Relaxed structures: Sr2Pt3Zn6

The outermost plane of Pt on both faces of a (10-10) film of Sr2Pt3Zn6 was replaced by Pd, Ag or Au. The film has 22 atoms in its cell. They relaxed, at the in-plane lattice that an earlier step gave it.

A (10-10) film of Sr2Pt3Zn6, about 13 Å thick (on the ordered crystal's own axes), relaxed in PBEsol:
22
Lattice="4.0998 0 0 0 7.7053 0 0 0 24.717" pbc="T T F"
Pt 2.05 5.377 6.663
Sr 0 7.692 6.786
Zn 2.05 2.96 7.436
Zn 0 4.554 7.723
Pt 2.05 0.91 8.928
Zn 0 2.355 9.054
Zn 2.05 6.076 9.076
Zn 0 4.534 10.277
Zn 2.05 2.688 10.928
Sr 0 7.669 11.243
Pt 2.05 5.268 11.543
Pt 2.05 1.415 13.174
Sr 0 3.817 13.474
Zn 2.05 6.541 13.789
Zn 0 0.682 14.44
Zn 2.05 2.223 15.641
Zn 0 6.208 15.663
Pt 2.05 4.762 15.789
Zn 0 0.702 16.994
Zn 2.05 6.813 17.281
Sr 0 3.839 17.931
Pt 2.05 1.524 18.054

A (10-10) film of Sr2Pt3Zn6, about 13 Å thick (on the ordered crystal's own axes), relaxed in r2SCAN:
22
Lattice="4.0998 0 0 0 7.7053 0 0 0 24.717" pbc="T T F"
Pt 2.05 5.341 6.585
Sr 0 7.698 6.674
Zn 2.05 2.896 7.259
Zn 0 4.543 7.669
Pt 2.05 0.93 8.873
Zn 0 2.374 8.999
Zn 2.05 6.084 9.004
Zn 0 4.541 10.241
Zn 2.05 2.691 10.926
Sr 0 7.695 11.228
Pt 2.05 5.292 11.511
Pt 2.05 1.44 13.206
Sr 0 3.842 13.489
Zn 2.05 6.544 13.791
Zn 0 0.688 14.476
Zn 2.05 2.231 15.713
Zn 0 6.226 15.718
Pt 2.05 4.783 15.844
Zn 0 0.69 17.048
Zn 2.05 6.749 17.458
Sr 0 3.845 18.043
Pt 2.05 1.488 18.132

A (10-10) film of Sr2Pt3Zn6, about 13 Å thick (on the ordered crystal's own axes), with Pd for the outermost Pt, relaxed in PBEsol:
22
Lattice="4.0998 0 0 0 7.7053 0 0 0 24.391" pbc="T T F"
Pd 2.05 5.392 6.461
Sr 0 0.038 6.678
Zn 2.05 3.025 7.41
Zn 0 4.573 7.544
Pt 2.05 0.884 8.792
Zn 0 2.343 8.922
Zn 2.05 6.044 8.897
Zn 0 4.527 10.103
Zn 2.05 2.668 10.775
Sr 0 7.643 11.092
Pt 2.05 5.242 11.368
Pt 2.05 1.389 13.023
Sr 0 3.791 13.299
Zn 2.05 6.521 13.616
Zn 0 0.674 14.288
Zn 2.05 2.191 15.494
Zn 0 6.196 15.469
Pt 2.05 4.737 15.599
Zn 0 0.72 16.847
Zn 2.05 6.878 16.981
Sr 0 3.891 17.713
Pd 2.05 1.539 17.93

A (10-10) film of Sr2Pt3Zn6, about 13 Å thick (on the ordered crystal's own axes), with Pd for the outermost Pt, relaxed in r2SCAN:
22
Lattice="4.0998 0 0 0 7.7053 0 0 0 24.391" pbc="T T F"
Pd 2.05 5.355 6.378
Sr 0 0.052 6.57
Zn 2.05 2.958 7.226
Zn 0 4.563 7.496
Pt 2.05 0.904 8.733
Zn 2.05 6.054 8.829
Zn 0 2.365 8.866
Zn 0 4.533 10.072
Zn 2.05 2.668 10.769
Sr 0 7.666 11.074
Pt 2.05 5.261 11.34
Pt 2.05 1.408 13.051
Sr 0 3.814 13.317
Zn 2.05 6.52 13.622
Zn 0 0.68 14.319
Zn 0 6.217 15.525
Zn 2.05 2.202 15.562
Pt 2.05 4.757 15.658
Zn 0 0.71 16.895
Zn 2.05 6.81 17.165
Sr 0 3.905 17.82
Pd 2.05 1.503 18.013

A (10-10) film of Sr2Pt3Zn6, about 13 Å thick (on the ordered crystal's own axes), with Ag for the outermost Pt, relaxed in PBEsol:
22
Lattice="4.0998 0 0 0 7.7053 0 0 0 24.391" pbc="T T F"
Ag 2.05 5.282 6.17
Sr 0 0.089 6.738
Zn 2.05 2.961 7.435
Zn 0 4.547 7.5
Pt 2.05 0.857 8.853
Zn 2.05 6.009 8.867
Zn 0 2.36 8.963
Zn 0 4.594 10.056
Zn 2.05 2.725 10.768
Sr 0 7.667 11.133
Pt 2.05 5.288 11.387
Pt 2.05 1.435 13.004
Sr 0 3.814 13.258
Zn 2.05 6.578 13.623
Zn 0 0.742 14.335
Zn 0 6.213 15.428
Zn 2.05 2.157 15.524
Pt 2.05 4.71 15.538
Zn 0 0.694 16.891
Zn 2.05 6.813 16.956
Sr 0 3.941 17.653
Ag 2.05 1.43 18.221

A (10-10) film of Sr2Pt3Zn6, about 13 Å thick (on the ordered crystal's own axes), with Ag for the outermost Pt, relaxed in r2SCAN:
22
Lattice="4.0998 0 0 0 7.7053 0 0 0 24.391" pbc="T T F"
Ag 2.05 5.244 6.055
Sr 0 0.094 6.637
Zn 2.05 2.912 7.298
Zn 0 4.545 7.441
Pt 2.05 0.874 8.801
Zn 2.05 6.022 8.817
Zn 0 2.381 8.903
Zn 0 4.606 10.013
Zn 2.05 2.719 10.761
Sr 0 7.687 11.117
Pt 2.05 5.298 11.361
Pt 2.05 1.445 13.03
Sr 0 3.834 13.274
Zn 2.05 6.572 13.63
Zn 0 0.753 14.378
Zn 0 6.233 15.488
Zn 2.05 2.169 15.574
Pt 2.05 4.727 15.59
Zn 0 0.692 16.95
Zn 2.05 6.765 17.093
Sr 0 3.946 17.754
Ag 2.05 1.391 18.336

A (10-10) film of Sr2Pt3Zn6, about 13 Å thick (on the ordered crystal's own axes), with Au for the outermost Pt, relaxed in PBEsol:
22
Lattice="4.0998 0 0 0 7.7053 0 0 0 24.391" pbc="T T F"
Au 2.05 5.36 6.296
Sr 0 0.044 6.677
Zn 2.05 2.902 7.312
Zn 0 4.509 7.506
Pt 2.05 0.877 8.833
Zn 0 2.361 8.925
Zn 2.05 6.042 8.914
Zn 0 4.583 10.07
Zn 2.05 2.731 10.758
Sr 0 7.678 11.117
Pt 2.05 5.292 11.401
Pt 2.05 1.44 12.99
Sr 0 3.825 13.274
Zn 2.05 6.584 13.633
Zn 0 0.73 14.321
Zn 2.05 2.189 15.477
Zn 0 6.214 15.466
Pt 2.05 4.73 15.558
Zn 0 0.656 16.885
Zn 2.05 6.755 17.079
Sr 0 3.897 17.714
Au 2.05 1.507 18.095

A (10-10) film of Sr2Pt3Zn6, about 13 Å thick (on the ordered crystal's own axes), with Au for the outermost Pt, relaxed in r2SCAN:
22
Lattice="4.0998 0 0 0 7.7053 0 0 0 24.391" pbc="T T F"
Au 2.05 5.333 6.203
Sr 0 0.048 6.566
Zn 2.05 2.862 7.184
Zn 0 4.508 7.453
Pt 2.05 0.892 8.776
Zn 0 2.375 8.869
Zn 2.05 6.054 8.863
Zn 0 4.59 10.026
Zn 2.05 2.723 10.752
Sr 0 7.695 11.101
Pt 2.05 5.299 11.374
Pt 2.05 1.447 13.017
Sr 0 3.843 13.29
Zn 2.05 6.575 13.639
Zn 0 0.738 14.365
Zn 2.05 2.201 15.528
Zn 0 6.227 15.522
Pt 2.05 4.745 15.615
Zn 0 0.655 16.938
Zn 2.05 6.715 17.207
Sr 0 3.901 17.825
Au 2.05 1.48 18.188
